Relaxed structures: AuIn8

Films of AuIn8 were cut with (100), (110) or (101) faces. Each has the bulk's composition, and bare surfaces. Indices refer to the conventional cell of the ordered crystal (I4/mmm). On the cubic axes of the simpler crystal in which In and Au aren't told apart, (100) is of the type {110}, (110) is of the type {100} and (101) is of the type {311}. The in-plane lattice was held at the bulk's, and all atoms relaxed.

The (100) surface of AuIn8 (I4/mmm), 9.8 Å film, relaxed in PBEsol:
18
Lattice="9.8227 0 0 0 4.494 0 0 0 21.335" pbc="T T F"
In 0 0 6.672
In 3.451 0 6.788
In 6.371 0 6.788
In 1.833 2.247 8.191
In 7.99 2.247 8.191
Au 4.911 2.247 8.635
In 0 0 9.754
In 3.352 0 9.914
In 6.471 0 9.914
In 1.559 2.247 11.421
In 8.263 2.247 11.421
In 4.911 2.247 11.581
Au 0 0 12.7
In 3.079 0 13.144
In 6.744 0 13.144
In 1.46 2.247 14.547
In 8.363 2.247 14.547
In 4.911 2.247 14.663

The (110) surface of AuIn8 (I4/mmm), 13.9 Å film, relaxed in PBEsol:
18
Lattice="7.3001 0 0 -1.3833 4.2758 0 0 0 24.4705" pbc="T T F"
In 0 0 6.537
In 4.48 1.449 6.462
In 1.437 2.827 6.462
In 2.102 0.68 8.761
Au -0.692 2.138 8.791
In 3.815 3.596 8.761
In 0 0 10.973
In 4.443 1.437 11.015
In 1.474 2.838 11.015
In 2.165 0.701 13.455
In -0.692 2.138 13.497
In 3.751 3.575 13.455
Au 0 0 15.679
In 4.507 1.458 15.71
In 1.41 2.818 15.71
In -0.692 2.138 17.933
In 2.129 0.689 18.008
In 3.788 3.587 18.008

The (110) surface of AuIn8 (I4/mmm), 13.9 Å film, relaxed in r2SCAN:
18
Lattice="7.3673 -0.0002 0 -1.3961 4.3155 0 0 0 24.4705" pbc="T T F"
In 4.534 1.467 6.399
In 1.437 2.849 6.399
In 0 0 6.528
In 2.15 0.696 8.734
Au -0.698 2.158 8.735
In 3.821 3.62 8.734
In 0 0 10.931
In 4.495 1.454 11.01
In 1.477 2.861 11.01
In 2.175 0.704 13.46
In -0.698 2.158 13.54
In 3.797 3.612 13.46
Au 0 0 15.736
In 4.519 1.462 15.736
In 1.452 2.853 15.736
In -0.698 2.158 17.942
In 2.135 0.691 18.071
In 3.836 3.625 18.071

The (101) surface of AuIn8 (I4/mmm), 8.2 Å film, relaxed in PBEsol:
18
Lattice="7.3001 0 0 -0.6916 7.2673 0 0 0 19.8767" pbc="T T F"
In 0.587 1.642 6.696
In 5.029 6.527 6.696
In 2.247 4.595 6.845
In 3.491 1.179 7.578
In 5.765 3.68 7.578
Au 0.32 6.347 7.971
In 6.433 0.789 9.516
In 1.326 3.195 9.488
In 3.553 5.644 9.488
In 2.132 0.298 10.389
In 4.325 2.705 10.361
In 6.513 5.117 10.389
Au 2.446 4.414 11.906
In -0.033 2.315 12.298
In 4.301 7.081 12.298
In 0.519 6.166 13.031
In 2.871 1.851 13.18
In 5.037 4.234 13.18

The (101) surface of AuIn8 (I4/mmm), 8.2 Å film, relaxed in r2SCAN:
18
Lattice="7.3673 -0.0001 0 -0.6981 7.3342 0 0 0 19.8767" pbc="T T F"
In 0.855 2.006 6.719
In 4.754 6.293 6.719
In 1.982 4.897 7.053
In 3.645 1.247 7.564
In 5.774 3.588 7.564
Au -0.011 6.709 7.674
In 6.402 0.878 9.355
In 1.42 3.24 9.728
In 3.579 5.613 9.728
In 2.07 0.286 10.148
In 6.58 5.247 10.148
In 4.456 2.648 10.522
Au 2.803 4.151 12.202
In -0.155 2.279 12.313
In 4.386 7.272 12.313
In 0.81 5.963 12.824
In 2.635 1.52 13.158
In 5.405 4.567 13.158
